Crystal record: SrAuSn3 (I4mm)

The starting structure is a calculated one from the Open Quantum Materials Database.

How was it computed?
We optimised the atoms and lattice with plane-wave r2SCAN in our DFT code, keeping the symmetry. For comparison we relaxed it with PBEsol (our DFT code).

Computing times, on virtual CPUs of a shared AMD EPYC server
Method | k-points | One run
r2SCAN (our DFT code) | 9×9×9 | 95 s on 1 CPU
PBEsol (our DFT code) | 9×9×9 | 59 s on 1 CPU
rSCAN (VASP) | 9×9×9 | not given
HSE06 (our DFT code) | 7×7×7 | 69 s on 6 CPUs
HISS+SOC (our DFT code) | 7×7×7 | 3 min on 16 CPUs
One run is the wall time to compute the 5-atom cell from scratch, at fixed geometry with those k-points, plus any analysis of its bands, orbitals and charges, which differs between methods.

The plasma energy is the unscreened one, from the bands' slopes on the Fermi surface, which was sampled on a fine grid of its own, and not on the k-mesh. It is not the plasmon's energy, which is shifted by transitions between bands. Among metals that have been measured, Drude fits to optical data mostly come within 10% of such values for simple and noble metals. They are up to about 40% lower for transition metals and their compounds, and lower still for strongly correlated ones. The mean over directions is a root mean square, and can be far from the value in any one direction: here the values in the basal plane and along c differ by a factor of up to 2.7. Spin-orbit coupling can matter with Au: in tests on metals with 5d elements, it lowered the plasma energy by 5% typically and 17% at most. The resistivity is only the part that phonons cause in a perfect, ordered crystal, by the Boltzmann equation with harmonic phonons and no thermal expansion. In tests, half of 74 compounds measured 1.1 to 2 times r2SCAN's value, or 1.2 to 2.1 times PBEsol's, in part from their defects. A quarter measured more, carbides often several times as much, and a few about a third less than was computed. Spin-orbit coupling is left out, and can matter with Au: in tests with Ta, W, Re, Ir and Pt, leaving it out put the resistivity 4 to 36% low. The mean over directions is the inverse of the mean conductivity, and is near a polycrystal's value.

Where are the atoms?
The crystal is tetragonal (I4mm). Its primitive cell in extended XYZ format, in Å:
5
Lattice="-4.9817 0 0 0 4.9817 0 2.4909 -2.4909 -5.6" pbc="T T T"
Sr -2.491 2.491 -5.596
Sn 0 0 -4.482
Sn -2.491 0 -2.801
Sn 0 2.491 -2.801
Au -2.491 2.491 -1.559

What does the calculation predict?
Formation energy (eV/atom): r2SCAN gives −0.447, PBEsol gives −0.479
Volume per atom (Å³): r2SCAN gives 27.80, PBEsol gives 27.19
Resistivity from phonons at 300 K (mean over directions), in μΩ cm: r2SCAN gives 32.8, PBEsol gives 31.4
Drude plasma energy (mean over directions), in eV: r2SCAN gives 4.66, PBEsol gives 4.74

It has no band gap in r2SCAN. It has none in HSE06 or HISS+SOC either.

What is known of its stability?
At 0 K, r2SCAN finds no imaginary vibration in a supercell of 40 atoms, though PBEsol finds almost no stiffness against one strain.